PtPdZn2 (Pmmm)

The starting structure is that of PtZn (P4/mmm), with half of the Pt replaced by Pd in one ordered arrangement.

Method
The geometry is from PBEsol (VASP, 450 eV cutoff) under symmetry constraints. Values from the machine-learned potential PET-OMAD-S follow a separate relaxation.

Computing times, on virtual CPUs of a shared server
Method | k-points | One run
PBEsol (VASP) | 14×12×7 | 90 s on 1 CPU
r2SCAN (VASP) | 14×12×7 | 4.7 min on 4 CPUs
PET-OMAD-S | n/a | under 1 s on 1 CPU
One run is the wall time to compute the 4-atom cell from scratch, at fixed geometry with those k-points, plus any analysis of its bands, orbitals and charges, which differs between methods.

The density of states is a broadened average over interpolated bands, and can be 20% or more from the value at the Fermi level itself. The Fermi velocity is from interpolated bands, which at times puts it 10 to 20% too low.

Structure
The crystal is orthorhombic (Pmmm). Its primitive cell in extended XYZ format, in Å:
4
Lattice="-2.8454 0 0 0 -3.4205 0 0 0 5.6955" pbc="T T T"
Zn -1.423 -1.71 1.426
Zn -1.423 -1.71 4.269
Pd 0 0 2.848
Pt 0 0 0

Properties
Formation energy (eV/atom): PBEsol gives −0.570, PET-OMAD-S gives −0.586
Volume per atom (Å³): PBEsol gives 13.86, PET-OMAD-S gives 13.83
Bulk modulus (GPa): PET-OMAD-S gives 168
Density of states at E_F (states/eV per atom): PBEsol gives 0.20
Highest phonon at Γ (cm⁻¹): PBEsol gives 210, PET-OMAD-S gives 205
Mean Fermi velocity (10⁵ m/s): PBEsol gives 11.2

It has no band gap in PBEsol.

Stability
At 0 K, PBEsol finds no imaginary vibration at the zone centre.